Computed properties of Ba2MgF6 (P-3m1)

Ba2MgF6 was derived from Ca2MgF6 (P-3m1; itself made from CaF2 by substitution) by replacing Ca by Ba.

Structure relaxed by PBE in the program VASP. Also run on that structure: the hybrid HSE06@PBE (GPAW) and TPSS (Quantum ESPRESSO). Relaxed separately: the machine-learned potential PET-MAD-S 1.6.

Computing times, on virtual CPUs of a shared server
Method | k-points | One run
PBE (VASP) | 8×8×3 | not given
TPSS (Quantum ESPRESSO) | 8×8×3 | 5.8 min on 4 CPUs
HSE06@PBE (GPAW) | 5×5×2 | not given
PET-MAD-S 1.6 | n/a | 1.3 s on 1 CPU
One run is the wall time to compute the 9-atom cell from scratch, at fixed geometry with those k-points, plus any analysis of its bands, orbitals and charges, which differs between methods.

A machine-learned potential finds that this structure, once disturbed, distorts and gains at least 88 meV per atom.

The crystal is trigonal, P-3m1 (No. 164), with a = 4.287 Å, c = 9.784 Å. Its sites are F 2d (2/3, 1/3, 0.457), 2c (0, 0, 0.301), 2d (1/3, 2/3, 0.094); Mg 1b (0, 0, 1/2); Ba 2d (2/3, 1/3, 0.194). Ba has 8 F at 2.57 to 2.82 Å; Mg has 8 F at 1.95 to 2.51 Å.

At 0 K, PET-MAD-S 1.6 finds it unstable against strain.

Property | Method and value
Band gap (eV) | PBE gives 5.11, HSE06@PBE gives 7.16, TPSS gives 5.69
Formation energy (eV/atom) | PBE gives −3.600, PET-MAD-S 1.6 gives −3.935
Volume per atom (Å³) | PBE gives 17.31, PET-MAD-S 1.6 gives 16.54
Harmonic-mean electron mass (m_e) | PBE gives 0.496
Harmonic-mean hole mass (m_e) | PBE gives 6.87

In PBE the gap is indirect; the valence edge is mainly F p; the conduction edge is mainly Ba s, F s and Mg s.